Crystal record: GePbN2O (Cm)

GePbN2O was derived from GeSiN2O (Cm; itself made from Si2N2O by substitution) by replacing Si by Pb.

We optimised the atoms and lattice with plane-wave PBEsol in GPAW, keeping the symmetry. We then ran the hybrid HSE06 (VASP) and mBJ (VASP) on the result. For comparison we relaxed it with the machine-learned potential MACE-MPA-0+D3(BJ).

Computing times, on virtual CPUs of a shared server
Method | k-points | One run
PBEsol (GPAW) | 5×5×5 | 4 min on 4 CPUs
mBJ (VASP) | 5×5×5 | not given
HSE06 (VASP) | 3×3×3 | not given
MACE-MPA-0+D3(BJ) | n/a | under 1 s on 1 CPU
One run is the wall time to compute the 10-atom cell from scratch, at fixed geometry with those k-points, plus any analysis of its bands, orbitals and charges, which differs between methods.

An atom moved by 0.9 Å as the cell relaxed, so its bonds may not be those that it was built with. Spin-orbit coupling is left out of the properties listed below, though the crystal holds Pb.

The crystal is monoclinic (Cm). Its primitive cell in extended XYZ format, in Å:
10
Lattice="5.8024 -0.0376 0.0558 -2.6235 5.1755 0.0558 0.0276 0.0446 5.5063" pbc="T T T"
N -1.727 3.464 2.198
N 3.942 1.73 4.826
N -0.212 4.3 4.826
N 3.871 0.001 2.198
O 2.783 4.498 4.744
O 1.056 1.707 1.532
Pb 4.821 1.67 1.267
Pb -0.657 5.06 1.267
Ge -1.704 3.478 4.032
Ge 3.873 0.027 4.032

Ge has 3 N at 1.83 to 1.88 and 1 O at 1.81 Å; Pb has 3 N at 2.13 to 2.15 and 1 O at 2.06 Å.

Property | Method and value
Band gap (eV) | PBEsol gives 0.46, HSE06 gives 1.67, mBJ gives 1.68
Formation energy (eV/atom) | PBEsol gives 0.015, MACE-MPA-0+D3(BJ) gives −0.075
Volume per atom (Å³) | PBEsol gives 16.48, MACE-MPA-0+D3(BJ) gives 16.33
Bulk modulus (GPa) | MACE-MPA-0+D3(BJ) gives 43
Harmonic-mean electron mass (m_e) | PBEsol gives 0.239, mBJ gives 0.369

In PBEsol the valence edge is mainly N p.

At 0 K, MACE-MPA-0+D3(BJ) finds a vibration that is very soft or unstable.